Relaxed structures: MoReS2Te2

In MoReS2Te2, one Re atom in 4 was replaced by In, Sb or Bi. All runs used one cell of 24 atoms, in which the atoms and the lattice relaxed.

In substituting for Re in MoReS2Te2 (Imm2), 1 in 4, relaxed in r2SCAN (VASP):
24
Lattice="0 7.491 -0.3752 7.2233 0 0 0 0.5504 -10.464" pbc="T T T"
Re 0 2.087 -9.658
In 0 6.08 -9.395
S 1.701 0.526 -9.319
S 5.522 0.526 -9.319
Te 1.929 4 -9.164
Te 5.294 4 -9.164
Te 0 2.225 -6.784
S 3.612 2.081 -6.655
S 3.612 5.83 -6.737
Te 0 5.803 -6.44
Mo 2.231 3.975 -6.345
Mo 4.992 3.975 -6.345
Re 3.612 2.563 -4.377
Re 3.612 5.418 -4.43
Te 1.935 0.22 -4.005
Te 5.288 0.22 -4.005
S 1.796 3.975 -4.021
S 5.428 3.975 -4.021
S 0 5.896 -1.702
Te 3.612 5.902 -1.679
Te 3.612 2.008 -1.64
S 0 2.175 -1.448
Mo 1.368 0.281 -1.147
Mo 5.855 0.281 -1.147

In substituting for Re in MoReS2Te2 (Imm2), 1 in 4, relaxed in PBEsol (VASP):
24
Lattice="0 7.4103 -0.3712 7.1166 0 0 0 0.5453 -10.3369" pbc="T T T"
Re 0 2.069 -9.533
In 0 6.005 -9.326
S 1.702 0.52 -9.198
S 5.414 0.52 -9.198
Te 1.928 3.948 -9.051
Te 5.188 3.948 -9.051
Te 0 2.18 -6.689
S 3.558 5.786 -6.668
S 3.558 2.039 -6.584
Te 0 5.733 -6.377
Mo 2.186 3.931 -6.27
Mo 4.931 3.931 -6.27
Re 3.558 5.366 -4.37
Re 3.558 2.531 -4.312
Te 1.894 0.226 -3.959
Te 5.223 0.226 -3.959
S 1.742 3.938 -3.952
S 5.375 3.938 -3.952
S 0 5.814 -1.699
Te 3.558 2.007 -1.595
Te 3.558 5.838 -1.645
S 0 2.176 -1.442
Mo 1.36 0.283 -1.142
Mo 5.757 0.283 -1.142

In substituting for Re in MoReS2Te2 (Imm2), 1 in 4, relaxed in PBE (CP2K):
24
Lattice="0 7.5531 -0.4035 7.268 0 0 0 0.5892 -10.5698" pbc="T T T"
Re 0 2.132 -9.771
In 0 6.148 -9.547
S 1.695 0.577 -9.445
S 5.573 0.577 -9.445
Te 1.952 4.053 -9.245
Te 5.316 4.053 -9.245
Te 0 2.241 -6.854
S 3.634 5.873 -6.795
S 3.634 2.105 -6.701
Te 0 5.836 -6.541
Mo 2.247 4.009 -6.408
Mo 5.021 4.009 -6.408
Re 3.634 5.46 -4.493
Re 3.634 2.606 -4.426
S 1.818 4.022 -4.071
S 5.45 4.022 -4.071
Te 1.934 0.239 -4.046
Te 5.334 0.239 -4.046
S 0 5.978 -1.747
Te 3.634 5.977 -1.725
Te 3.634 2.069 -1.647
S 0 2.209 -1.45
Mo 1.372 0.307 -1.171
Mo 5.896 0.307 -1.171

Sb substituting for Re in MoReS2Te2 (Imm2), 1 in 4, relaxed in r2SCAN (VASP):
24
Lattice="0 7.5031 -0.2651 7.3304 0 0 0 0.3953 -10.3347" pbc="T T T"
Re 0 1.943 -9.519
S 1.676 0.386 -9.179
S 5.654 0.386 -9.179
Te 1.953 3.856 -9.094
Te 5.378 3.856 -9.094
Sb 0 5.846 -9.087
S 3.665 2.022 -6.556
Te 0 2.165 -6.631
S 3.665 5.757 -6.639
Te 0 5.683 -6.264
Mo 2.273 3.903 -6.231
Mo 5.057 3.903 -6.231
Re 3.665 2.519 -4.274
Re 3.665 5.38 -4.326
Te 1.983 0.203 -3.965
Te 5.348 0.203 -3.965
S 1.85 3.941 -3.907
S 5.481 3.941 -3.907
Te 3.665 5.901 -1.571
Te 3.665 1.958 -1.53
S 0 2.126 -1.458
S 0 5.884 -1.515
Mo 1.387 0.253 -1.141
Mo 5.943 0.253 -1.141

Sb substituting for Re in MoReS2Te2 (Imm2), 1 in 4, relaxed in PBEsol (VASP):
24
Lattice="0 7.4106 -0.2627 7.2287 0 0 0 0.3916 -10.207" pbc="T T T"
Re 0 1.936 -9.395
S 1.676 0.377 -9.056
S 5.552 0.377 -9.056
Te 1.961 3.8 -8.979
Te 5.267 3.8 -8.979
Sb 0 5.783 -9.002
S 3.614 5.711 -6.574
S 3.614 1.978 -6.492
Te 0 2.134 -6.546
Mo 2.231 3.858 -6.162
Mo 4.998 3.858 -6.162
Te 0 5.622 -6.173
Re 3.614 5.321 -4.27
Re 3.614 2.483 -4.218
Te 1.944 0.2 -3.919
Te 5.285 0.2 -3.919
S 1.798 3.895 -3.843
S 5.43 3.895 -3.843
Te 3.614 1.947 -1.495
S 0 2.121 -1.457
S 0 5.783 -1.496
Te 3.614 5.823 -1.54
Mo 1.377 0.248 -1.134
Mo 5.852 0.248 -1.134

Sb substituting for Re in MoReS2Te2 (Imm2), 1 in 4, relaxed in PBE (CP2K):
24
Lattice="0 7.5746 -0.2859 7.3758 0 0 0 0.4244 -10.4282" pbc="T T T"
Re 0 1.981 -9.62
S 1.695 0.45 -9.291
S 5.681 0.45 -9.291
Te 1.979 3.906 -9.166
Te 5.396 3.906 -9.166
Sb 0 5.917 -9.179
Te 0 2.187 -6.694
S 3.688 5.802 -6.689
S 3.688 2.047 -6.6
Mo 2.29 3.939 -6.287
Mo 5.086 3.939 -6.287
Te 0 5.726 -6.321
Re 3.688 5.421 -4.38
Re 3.688 2.559 -4.322
Te 1.985 0.213 -4.007
Te 5.391 0.213 -4.007
S 1.874 3.983 -3.948
S 5.501 3.983 -3.948
S 0 5.977 -1.58
Te 3.688 5.971 -1.603
Te 3.688 2.006 -1.542
S 0 2.149 -1.462
Mo 1.395 0.27 -1.161
Mo 5.98 0.27 -1.161

Bi substituting for Re in MoReS2Te2 (Imm2), 1 in 4, relaxed in r2SCAN (VASP):
24
Lattice="0 7.592 -0.3392 7.3255 0 0 0 0.5058 -10.408" pbc="T T T"
Re 0 2.094 -9.602
S 1.737 0.584 -9.306
S 5.589 0.584 -9.306
Bi 0 6.035 -9.191
Te 1.984 3.961 -9.14
Te 5.342 3.961 -9.14
Te 0 2.239 -6.705
S 3.663 5.827 -6.701
S 3.663 2.088 -6.606
Mo 2.276 3.974 -6.285
Mo 5.05 3.974 -6.285
Te 0 5.756 -6.282
Re 3.663 5.46 -4.39
Re 3.663 2.582 -4.326
Te 2 0.229 -4.004
Te 5.325 0.229 -4.004
S 1.857 4.01 -3.956
S 5.469 4.01 -3.956
S 0 6.034 -1.728
Te 3.663 2.015 -1.584
Te 3.663 6.008 -1.647
S 0 2.166 -1.466
Mo 1.396 0.289 -1.169
Mo 5.929 0.289 -1.169

Bi substituting for Re in MoReS2Te2 (Imm2), 1 in 4, relaxed in PBEsol (VASP):
24
Lattice="0 7.4729 -0.3249 7.2185 0 0 0 0.4832 -10.2982" pbc="T T T"
Re 0 2.059 -9.49
S 1.734 0.538 -9.197
S 5.484 0.538 -9.197
Bi 0 5.919 -9.154
Te 1.999 3.865 -9.025
Te 5.219 3.865 -9.025
Te 0 2.19 -6.632
S 3.609 5.762 -6.635
S 3.609 2.025 -6.537
Mo 2.231 3.91 -6.217
Mo 4.988 3.91 -6.217
Te 0 5.681 -6.232
Re 3.609 2.531 -4.267
Re 3.609 5.382 -4.333
Te 1.952 0.224 -3.956
Te 5.267 0.224 -3.956
S 1.799 3.95 -3.895
S 5.42 3.95 -3.895
S 0 5.9 -1.704
Te 3.609 5.905 -1.614
Te 3.609 2 -1.543
S 0 2.162 -1.456
Mo 1.382 0.282 -1.161
Mo 5.836 0.282 -1.161

Bi substituting for Re in MoReS2Te2 (Imm2), 1 in 4, relaxed in PBE (CP2K):
24
Lattice="0 7.6591 -0.3559 7.3744 0 0 0 0.5293 -10.4939" pbc="T T T"
Re 0 2.114 -9.703
S 1.753 0.64 -9.408
S 5.622 0.64 -9.408
Bi 0 6.106 -9.256
Te 2 4.011 -9.21
Te 5.374 4.011 -9.21
Te 0 2.258 -6.767
S 3.687 5.865 -6.746
S 3.687 2.109 -6.645
Mo 2.293 4.004 -6.335
Mo 5.081 4.004 -6.335
Te 0 5.787 -6.325
Re 3.687 2.619 -4.368
Re 3.687 5.496 -4.439
Te 1.999 0.241 -4.046
Te 5.376 0.241 -4.046
S 1.882 4.049 -3.993
S 5.492 4.049 -3.993
S 0 6.113 -1.765
Te 3.687 6.078 -1.678
Te 3.687 2.059 -1.589
S 0 2.185 -1.476
Mo 1.402 0.303 -1.194
Mo 5.972 0.303 -1.194
